Relaxed structures: Hg2Zn4SeTe5

In Hg2Zn4SeTe5, one Zn atom in 12 (site 1 of 4) was replaced by Sb or Au. All runs used one cell of 36 atoms, in which the atoms and the lattice relaxed.

Hg2Zn4SeTe5 (P3m1), relaxed in r2SCAN:
{"group": "P3m1", "cell": {"a": 4.369, "c": 21.627}, "sites": [["Hg", "1b", "1/3", "2/3", 0.828], ["Hg", "1c", "2/3", "1/3", 0.3385], ["Se", "1c", "2/3", "1/3", 0.7842], ["Te", "1b", "1/3", "2/3", 0.2832], ["Te", "1b", "1/3", "2/3", 0.6305], ["Te", "1b", "1/3", "2/3", 0.9584], ["Te", "1c", "2/3", "1/3", 0.121], ["Te", "1c", "2/3", "1/3", 0.4679], ["Zn", "1b", "1/3", "2/3", 0.1612], ["Zn", "1b", "1/3", "2/3", 0.5078], ["Zn", "1c", "2/3", "1/3", 0.6708], ["Zn", "1c", "2/3", "1/3", 0.9983]]}

Hg2Zn4SeTe5 (P3m1), relaxed in r2SCAN+SOC:
{"group": "P3m1", "cell": {"a": 4.365, "c": 21.607}, "sites": [["Hg", "1b", "1/3", "2/3", 0.8277], ["Hg", "1c", "2/3", "1/3", 0.3387], ["Se", "1c", "2/3", "1/3", 0.7847], ["Te", "1b", "1/3", "2/3", 0.2836], ["Te", "1b", "1/3", "2/3", 0.6306], ["Te", "1b", "1/3", "2/3", 0.958], ["Te", "1c", "2/3", "1/3", 0.121], ["Te", "1c", "2/3", "1/3", 0.4676], ["Zn", "1b", "1/3", "2/3", 0.1612], ["Zn", "1b", "1/3", "2/3", 0.5079], ["Zn", "1c", "2/3", "1/3", 0.6711], ["Zn", "1c", "2/3", "1/3", 0.9979]]}

Sb substituting for Zn (site 1 of 4) in Hg2Zn4SeTe5 (P3m1), 1 in 12, relaxed in r2SCAN:
{"group": "P31m", "cell": {"a": 7.645, "c": 21.8}, "sites": [["Hg", "1a", 0, 0, 0.664], ["Hg", "2b", "1/3", "2/3", 0.6574], ["Hg", "3c", 0, 0.3378, 0.179], ["Sb", "1a", 0, 0, 0.9968], ["Se", "1a", 0, 0, 0.2152], ["Se", "2b", "1/3", "2/3", 0.2199], ["Te", "1a", 0, 0, 0.5339], ["Te", "1a", 0, 0, 0.863], ["Te", "2b", "1/3", "2/3", 0.5295], ["Te", "2b", "1/3", "2/3", 0.8783], ["Te", "3c", 0, 0.331, 0.3705], ["Te", "3c", 0, 0.3386, 0.7136], ["Te", "3c", 0, 0.3712, 0.0475], ["Zn", "1a", 0, 0, 0.3286], ["Zn", "2b", "1/3", "2/3", 0.0004], ["Zn", "2b", "1/3", "2/3", 0.3326], ["Zn", "3c", 0, 0.3298, 0.4922], ["Zn", "3c", 0, 0.3448, 0.8345]]}

Sb substituting for Zn (site 1 of 4) in Hg2Zn4SeTe5 (P3m1), 1 in 12, relaxed in PBEsol:
{"group": "P31m", "cell": {"a": 7.58, "c": 21.606}, "sites": [["Hg", "1a", 0, 0, 0.6641], ["Hg", "2b", "1/3", "2/3", 0.6575], ["Hg", "3c", 0, 0.3377, 0.179], ["Sb", "1a", 0, 0, 0.9973], ["Se", "1a", 0, 0, 0.215], ["Se", "2b", "1/3", "2/3", 0.2197], ["Te", "1a", 0, 0, 0.5342], ["Te", "1a", 0, 0, 0.8625], ["Te", "2b", "1/3", "2/3", 0.5295], ["Te", "2b", "1/3", "2/3", 0.8781], ["Te", "3c", 0, 0.3309, 0.3704], ["Te", "3c", 0, 0.3386, 0.7134], ["Te", "3c", 0, 0.3708, 0.0477], ["Zn", "1a", 0, 0, 0.3287], ["Zn", "2b", "1/3", "2/3", 0.3329], ["Zn", "2b", "1/3", "2/3", 0], ["Zn", "3c", 0, 0.3297, 0.4924], ["Zn", "3c", 0, 0.3444, 0.8346]]}

Sb substituting for Zn (site 1 of 4) in Hg2Zn4SeTe5 (P3m1), 1 in 12, relaxed in r2SCAN+SOC:
{"group": "P31m", "cell": {"a": 7.639, "c": 21.768}, "sites": [["Hg", "1a", 0, 0, 0.6639], ["Hg", "2b", "1/3", "2/3", 0.6577], ["Hg", "3c", 0, 0.3379, 0.1792], ["Sb", "1a", 0, 0, 0.9974], ["Se", "1a", 0, 0, 0.2148], ["Se", "2b", "1/3", "2/3", 0.2196], ["Te", "1a", 0, 0, 0.5341], ["Te", "1a", 0, 0, 0.8629], ["Te", "2b", "1/3", "2/3", 0.5299], ["Te", "2b", "1/3", "2/3", 0.8782], ["Te", "3c", 0, 0.331, 0.3705], ["Te", "3c", 0, 0.3384, 0.7131], ["Te", "3c", 0, 0.3719, 0.048], ["Zn", "1a", 0, 0, 0.3283], ["Zn", "2b", "1/3", "2/3", 0.0005], ["Zn", "2b", "1/3", "2/3", 0.3324], ["Zn", "3c", 0, 0.3299, 0.4924], ["Zn", "3c", 0, 0.3446, 0.8343]]}

Au substituting for Zn (site 1 of 4) in Hg2Zn4SeTe5 (P3m1), 1 in 12, relaxed in r2SCAN:
{"group": "P31m", "cell": {"a": 7.55, "c": 21.74}, "sites": [["Au", "1a", 0, 0, 0.0024], ["Hg", "1a", 0, 0, 0.6626], ["Hg", "2b", "1/3", "2/3", 0.6585], ["Hg", "3c", 0, 0.337, 0.1713], ["Se", "1a", 0, 0, 0.2147], ["Se", "2b", "1/3", "2/3", 0.2177], ["Te", "1a", 0, 0, 0.5335], ["Te", "1a", 0, 0, 0.8759], ["Te", "2b", "1/3", "2/3", 0.5308], ["Te", "2b", "1/3", "2/3", 0.8798], ["Te", "3c", 0, 0.3318, 0.3698], ["Te", "3c", 0, 0.3367, 0.7164], ["Te", "3c", 0, 0.3398, 0.0429], ["Zn", "1a", 0, 0, 0.3267], ["Zn", "2b", "1/3", "2/3", 0.0037], ["Zn", "2b", "1/3", "2/3", 0.3296], ["Zn", "3c", 0, 0.3309, 0.4909], ["Zn", "3c", 0, 0.3328, 0.84]]}

Au substituting for Zn (site 1 of 4) in Hg2Zn4SeTe5 (P3m1), 1 in 12, relaxed in PBEsol:
{"group": "P31m", "cell": {"a": 7.49, "c": 21.541}, "sites": [["Au", "1a", 0, 0, 0.0019], ["Hg", "1a", 0, 0, 0.6629], ["Hg", "2b", "1/3", "2/3", 0.6587], ["Hg", "3c", 0, 0.3371, 0.1715], ["Se", "1a", 0, 0, 0.2141], ["Se", "2b", "1/3", "2/3", 0.2173], ["Te", "1a", 0, 0, 0.5337], ["Te", "1a", 0, 0, 0.8759], ["Te", "2b", "1/3", "2/3", 0.5308], ["Te", "2b", "1/3", "2/3", 0.8799], ["Te", "3c", 0, 0.3316, 0.3697], ["Te", "3c", 0, 0.3367, 0.7163], ["Te", "3c", 0, 0.3388, 0.0428], ["Zn", "1a", 0, 0, 0.3267], ["Zn", "2b", "1/3", "2/3", 0.0039], ["Zn", "2b", "1/3", "2/3", 0.3298], ["Zn", "3c", 0, 0.3309, 0.4911], ["Zn", "3c", 0, 0.3332, 0.8399]]}

Au substituting for Zn (site 1 of 4) in Hg2Zn4SeTe5 (P3m1), 1 in 12, relaxed in r2SCAN+SOC:
{"group": "P31m", "cell": {"a": 7.55, "c": 21.671}, "sites": [["Au", "1a", 0, 0, 0.0013], ["Hg", "1a", 0, 0, 0.6626], ["Hg", "2b", "1/3", "2/3", 0.6596], ["Hg", "3c", 0, 0.3365, 0.1714], ["Se", "1a", 0, 0, 0.2144], ["Se", "2b", "1/3", "2/3", 0.217], ["Te", "1a", 0, 0, 0.5335], ["Te", "1a", 0, 0, 0.8758], ["Te", "2b", "1/3", "2/3", 0.5315], ["Te", "2b", "1/3", "2/3", 0.8799], ["Te", "3c", 0, 0.332, 0.3698], ["Te", "3c", 0, 0.3359, 0.716], ["Te", "3c", 0, 0.3384, 0.0429], ["Zn", "1a", 0, 0, 0.3269], ["Zn", "2b", "1/3", "2/3", 0.0038], ["Zn", "2b", "1/3", "2/3", 0.3295], ["Zn", "3c", 0, 0.3316, 0.4915], ["Zn", "3c", 0, "1/3", 0.8395]]}

Au substituting for Zn (site 1 of 4) in Hg2Zn4SeTe5 (P3m1), 1 in 12, relaxed in HSE06:
{"group": "P31m", "cell": {"a": 7.582, "c": 21.768}, "sites": [["Au", "1a", 0, 0, 0.0016], ["Hg", "1a", 0, 0, 0.6628], ["Hg", "2b", "1/3", "2/3", 0.6597], ["Hg", "3c", 0, 0.3363, 0.1723], ["Se", "1a", 0, 0, 0.2141], ["Se", "2b", "1/3", "2/3", 0.2166], ["Te", "1a", 0, 0, 0.5338], ["Te", "1a", 0, 0, 0.876], ["Te", "2b", "1/3", "2/3", 0.5318], ["Te", "2b", "1/3", "2/3", 0.8794], ["Te", "3c", 0, 0.3321, 0.3698], ["Te", "3c", 0, 0.3359, 0.7154], ["Te", "3c", 0, 0.338, 0.0437], ["Zn", "1a", 0, 0, 0.3271], ["Zn", "2b", "1/3", "2/3", 0.0029], ["Zn", "2b", "1/3", "2/3", 0.3295], ["Zn", "3c", 0, 0.3316, 0.4917], ["Zn", "3c", 0, 0.3325, 0.8388]]}
